Relaxed structures: Rb2ThPbS4

One point defect at a time was put into Rb2ThPbS4: S vacancy (next to 2 Pb, 3 Rb and 1 Th); Th vacancy; Pb-on-Th antisite. The perfect cell has 32 atoms. Its lattice was held, and the atoms relaxed.

Rb2ThPbS4 (P2/m), relaxed in r2SCAN+rVV10:
{"group": "P2/m", "cell": {"a": 7.404, "b": 4.253, "c": 7.946, "beta": 107.66}, "sites": [["Pb", "1f", 0, 0.5, 0.5], ["Rb", "1a", 0, 0, 0], ["Rb", "1e", 0.5, 0.5, 0], ["S", "2m", 0.2561, 0, 0.7029], ["S", "2n", 0.2825, 0.5, 0.3004], ["Th", "1g", 0.5, 0, 0.5]]}

A neutral S vacancy (next to 2 Pb, 3 Rb and 1 Th) in Rb2ThPbS4 (P2/m), 32-atom cell, relaxed in r2SCAN:
31
Lattice="5.0223 0 7.6257 -7.4463 8.5514 0.0009 -7.4463 -8.5514 0.0009" pbc="T T T"
Rb -7.491 -4.292 0.034
Rb -3.718 -2.176 0.045
Rb -7.527 0 0.036
Rb -3.718 2.176 0.045
Rb -7.491 4.292 0.034
S -2.711 -4.379 2.243
S -10.038 0 2.2
S -2.711 4.379 2.243
S -6.06 -6.472 2.33
S -6.076 -2.148 2.301
S -2.606 0 2.255
S -6.076 2.148 2.301
S -6.06 6.472 2.33
Th -12.209 0 3.687
Th -4.924 -4.288 3.81
Pb -8.62 -2.257 3.817
Th -4.952 0 3.841
Pb -8.62 2.257 3.817
Th -4.924 4.288 3.81
Pb -1.109 -1.823 3.897
Pb -1.109 1.823 3.897
S -3.849 -6.465 5.338
S -7.233 -4.313 5.347
S -3.82 -2.119 5.318
S -7.25 0 5.315
S -3.82 2.119 5.318
S -7.233 4.313 5.347
S -3.849 6.465 5.338
Rb -6.199 -2.132 7.575
Rb -9.849 0 7.613
Rb -6.199 2.132 7.575

A neutral S vacancy (next to 2 Pb, 3 Rb and 1 Th) in Rb2ThPbS4 (P2/m), 32-atom cell, relaxed in PBEsol:
31
Lattice="4.9669 0 7.5182 -7.3646 8.4581 0.0011 -7.3646 -8.4581 0.0011" pbc="T T T"
Rb -7.403 -4.243 0.037
Rb -3.681 -2.149 0.04
Rb -7.433 0 0.031
Rb -3.681 2.149 0.04
Rb -7.403 4.243 0.037
S -2.664 -4.312 2.214
S -9.926 0 2.169
S -2.586 0 2.209
S -2.664 4.312 2.214
S -5.989 -6.392 2.297
S -6.008 -2.123 2.271
S -6.008 2.123 2.271
S -5.989 6.392 2.297
Th -12.09 0 3.647
Th -4.872 -4.241 3.758
Pb -8.535 -2.212 3.764
Pb -1.114 -1.834 3.834
Th -4.893 0 3.782
Pb -1.114 1.834 3.834
Pb -8.535 2.212 3.764
Th -4.872 4.241 3.758
S -3.77 -2.098 5.242
S -3.77 2.098 5.242
S -3.799 -6.393 5.263
S -7.165 -4.274 5.273
S -7.176 0 5.25
S -7.165 4.274 5.273
S -3.799 6.393 5.263
Rb -6.123 -2.117 7.471
Rb -9.744 0 7.517
Rb -6.123 2.117 7.471

A neutral S vacancy (next to 2 Pb, 3 Rb and 1 Th) in Rb2ThPbS4 (P2/m), 32-atom cell, relaxed in r2SCAN+rVV10:
31
Lattice="4.994 0 7.5709 -7.4038 8.5051 0.0005 -7.4038 -8.5051 0.0005" pbc="T T T"
Rb -7.446 -4.274 0.032
Rb -3.706 -2.148 0.033
Rb -7.471 0 0.03
Rb -3.706 2.148 0.033
Rb -7.446 4.274 0.032
S -2.68 -4.336 2.217
S -9.979 0 2.176
S -2.587 0 2.229
S -2.68 4.336 2.217
S -6.03 -6.429 2.298
S -6.047 -2.133 2.272
S -6.047 2.133 2.272
S -6.03 6.429 2.298
Th -12.152 0 3.667
Th -4.895 -4.261 3.782
Pb -8.578 -2.235 3.788
Th -4.921 0 3.813
Pb -8.578 2.235 3.788
Th -4.895 4.261 3.782
Pb -1.101 -1.829 3.875
Pb -1.101 1.829 3.875
S -3.819 -6.428 5.311
S -7.201 -4.29 5.32
S -3.789 -2.109 5.296
S -7.22 0 5.29
S -3.789 2.109 5.296
S -7.201 4.29 5.32
S -3.819 6.428 5.311
Rb -6.16 -2.124 7.524
Rb -6.16 2.124 7.524
Rb -9.793 0 7.563

A neutral Th vacancy in Rb2ThPbS4 (P2/m), 32-atom cell, relaxed in r2SCAN:
{"group": "P-1", "cell": {"a": 9.131, "b": 11.339, "c": 11.339, "alpha": 97.9, "beta": 111.17, "gamma": 111.17}, "sites": [["Pb", "2i", 0.4521, 0.1041, 0.3446], ["Pb", "2i", 0.4872, 0.3597, 0.1042], ["Rb", "1a", 0, 0, 0], ["Rb", "1g", 0, 0.5, 0.5], ["Rb", "2i", 0.0019, 0.2699, 0.7317], ["Rb", "2i", 0.0148, 0.8854, 0.6221], ["Rb", "2i", 0.0164, 0.6515, 0.8791], ["S", "2i", 0.2794, 0.8782, 0.1621], ["S", "2i", 0.2865, 0.1587, 0.8614], ["S", "2i", 0.2866, 0.5262, 0.0166], ["S", "2i", 0.29, 0.6096, 0.37], ["S", "2i", 0.2907, 0.2564, 0.2785], ["S", "2i", 0.3076, 0.3846, 0.6304], ["S", "2i", 0.3137, 0.7761, 0.7184], ["S", "2i", 0.3271, 0.036, 0.511], ["Th", "1h", 0.5, 0.5, 0.5], ["Th", "2i", 0.4898, 0.7397, 0.2446]]}

A neutral Th vacancy in Rb2ThPbS4 (P2/m), 32-atom cell, relaxed in PBEsol:
{"group": "P-1", "cell": {"a": 9.011, "b": 11.215, "c": 11.215, "alpha": 97.91, "beta": 111.22, "gamma": 111.22}, "sites": [["Pb", "2i", 0.4609, 0.103, 0.3485], ["Pb", "2i", 0.4896, 0.3606, 0.1089], ["Rb", "1a", 0, 0, 0], ["Rb", "1g", 0, 0.5, 0.5], ["Rb", "2i", 0.004, 0.2701, 0.7352], ["Rb", "2i", 0.0119, 0.6484, 0.8784], ["Rb", "2i", 0.0136, 0.8845, 0.6242], ["S", "2i", 0.2789, 0.877, 0.1598], ["S", "2i", 0.285, 0.5263, 0.016], ["S", "2i", 0.2853, 0.1578, 0.8629], ["S", "2i", 0.2924, 0.6139, 0.3727], ["S", "2i", 0.294, 0.2569, 0.2799], ["S", "2i", 0.3073, 0.3845, 0.6313], ["S", "2i", 0.3121, 0.7732, 0.725], ["S", "2i", 0.3253, 0.0311, 0.514], ["Th", "1h", 0.5, 0.5, 0.5], ["Th", "2i", 0.4901, 0.7406, 0.243]]}

A neutral Th vacancy in Rb2ThPbS4 (P2/m), 32-atom cell, relaxed in r2SCAN+rVV10:
{"group": "P-1", "cell": {"a": 9.07, "b": 11.276, "c": 11.276, "alpha": 97.92, "beta": 111.19, "gamma": 111.19}, "sites": [["Pb", "2i", 0.4573, 0.1044, 0.3467], ["Pb", "2i", 0.4884, 0.3601, 0.1066], ["Rb", "1a", 0, 0, 0], ["Rb", "1g", 0, 0.5, 0.5], ["Rb", "2i", 0.0026, 0.2695, 0.7333], ["Rb", "2i", 0.0137, 0.8855, 0.6212], ["Rb", "2i", 0.0176, 0.6522, 0.8761], ["S", "2i", 0.2791, 0.8789, 0.1601], ["S", "2i", 0.2838, 0.5249, 0.0161], ["S", "2i", 0.2857, 0.1565, 0.863], ["S", "2i", 0.2905, 0.6131, 0.3726], ["S", "2i", 0.2914, 0.2558, 0.2786], ["S", "2i", 0.3062, 0.3842, 0.6308], ["S", "2i", 0.3124, 0.7759, 0.7228], ["S", "2i", 0.3249, 0.0324, 0.5112], ["Th", "1h", 0.5, 0.5, 0.5], ["Th", "2i", 0.4894, 0.7407, 0.2431]]}

A neutral Pb-on-Th antisite in Rb2ThPbS4 (P2/m), 32-atom cell, spin-polarized, relaxed in r2SCAN:
{"group": "C2/m", "cell": {"a": 14.893, "b": 17.103, "c": 9.131, "beta": 123.36}, "sites": [["Pb", "2c", 0, 0, 0.5], ["Pb", "8j", 0.2453, 0.1245, 0.5004], ["Rb", "2a", 0, 0, 0], ["Rb", "2b", 0, 0.5, 0], ["Rb", "4g", 0, 0.2564, 0], ["Rb", "8j", 0.246, 0.1226, 0.9966], ["S", "4i", 0.2259, 0.5, 0.6969], ["S", "4i", 0.2402, 0, 0.7025], ["S", "8j", 0.0079, 0.3762, 0.3036], ["S", "8j", 0.0138, 0.1337, 0.2955], ["S", "8j", 0.2249, 0.2481, 0.7025], ["Th", "2d", 0, 0.5, 0.5], ["Th", "4h", 0, 0.2483, 0.5]]}

A neutral Pb-on-Th antisite in Rb2ThPbS4 (P2/m), 32-atom cell, spin-polarized, relaxed in PBEsol (doubtful):
{"group": "C2/m", "cell": {"a": 14.729, "b": 16.916, "c": 9.011, "beta": 123.44}, "sites": [["Pb", "2c", 0, 0, 0.5], ["Pb", "8j", 0.2461, 0.1242, 0.4998], ["Rb", "2a", 0, 0, 0], ["Rb", "2b", 0, 0.5, 0], ["Rb", "4g", 0, 0.2554, 0], ["Rb", "8j", 0.2469, 0.1231, 0.9963], ["S", "4i", 0.2257, 0.5, 0.6999], ["S", "4i", 0.2396, 0, 0.7047], ["S", "8j", 0.0093, 0.3758, 0.3043], ["S", "8j", 0.0129, 0.1332, 0.2947], ["S", "8j", 0.2253, 0.2488, 0.7016], ["Th", "2d", 0, 0.5, 0.5], ["Th", "4h", 0, 0.2481, 0.5]]}

A neutral Pb-on-Th antisite in Rb2ThPbS4 (P2/m), 32-atom cell, spin-polarized, relaxed in r2SCAN+rVV10:
{"group": "C2/m", "cell": {"a": 14.808, "b": 17.01, "c": 9.07, "beta": 123.41}, "sites": [["Pb", "2c", 0, 0, 0.5], ["Pb", "8j", 0.2458, 0.1246, 0.5005], ["Rb", "2a", 0, 0, 0], ["Rb", "2b", 0, 0.5, 0], ["Rb", "4g", 0, 0.2566, 0], ["Rb", "8j", 0.2461, 0.1224, 0.9963], ["S", "4i", 0.2269, 0.5, 0.6983], ["S", "4i", 0.2407, 0, 0.7042], ["S", "8j", 0.008, 0.3762, 0.302], ["S", "8j", 0.0135, 0.1333, 0.2938], ["S", "8j", 0.226, 0.2485, 0.7043], ["Th", "2d", 0, 0.5, 0.5], ["Th", "4h", 0, 0.248, 0.5]]}
